Computed properties of Ru2FeBi (Fm-3m)

Ru2FeBi was built from Ru2FeSn (Fm-3m) by replacing Sn by Bi.

The geometry is from PBE (VASP, 450 eV cutoff) under symmetry constraints. Values from the machine-learned potential SevenNet-l3i5 follow a separate relaxation.

Computing times, on virtual CPUs of a shared server
Method | k-points | One run
PBE (VASP) | 10×10×10 | 77 s on 1 CPU
r2SCAN (VASP) | 10×10×10 | 3.8 min on 1 CPU
SevenNet-l3i5 | n/a | under 1 s on 1 CPU
One run is the wall time to compute the 4-atom cell from scratch, at fixed geometry with those k-points, plus any analysis of its bands, orbitals and charges, which differs between methods.

The plasma energy is the unscreened one, from the bands' slopes on the Fermi surface, which was sampled on a fine grid of its own, and not on the k-mesh. It is not the plasmon's energy, which is shifted by transitions between bands. Among metals that have been measured, Drude fits to optical data mostly come within 10% of such values for simple and noble metals. They are up to about 40% lower for transition metals and their compounds, and lower still for strongly correlated ones. Spin-orbit coupling can matter with Bi: in tests on metals with 5d elements, it lowered the plasma energy by 5% typically and 17% at most. Bulk Ru2FeBi was computed with parallel spins. At its relaxed geometry under PBE, one antiparallel start ends about 35 meV per magnetic atom higher, and no other order was tried.

{"space_group": "Fm-3m (No. 225)", "abc_angstrom": [6.358, 6.358, 6.358], "angles": [90, 90, 90], "sites": [["Fe", "4a", 0, 0, 0], ["Ru", "8c", 0.25, 0.25, 0.25], ["Bi", "4b", 0, 0, 0.5]]}

Property | PBE | SevenNet-l3i5
Formation energy (eV/atom) | 0.396 | 0.337
Spin moment per atom (μB) | 1.12 | n/a
Volume per atom (Å³) | 16.06 | 16.00
Drude plasma energy (mean over directions), in eV | 3.78 | n/a

It has no band gap in PBE, and the states at the Fermi level are mainly Fe d and Ru d. In ABINIT, PBE converged to another spin state.

At 0 K, PBE finds no imaginary vibration at the zone centre, though SevenNet-l3i5 finds a vibration that is very soft or unstable. In PBE it is unstable against its elements.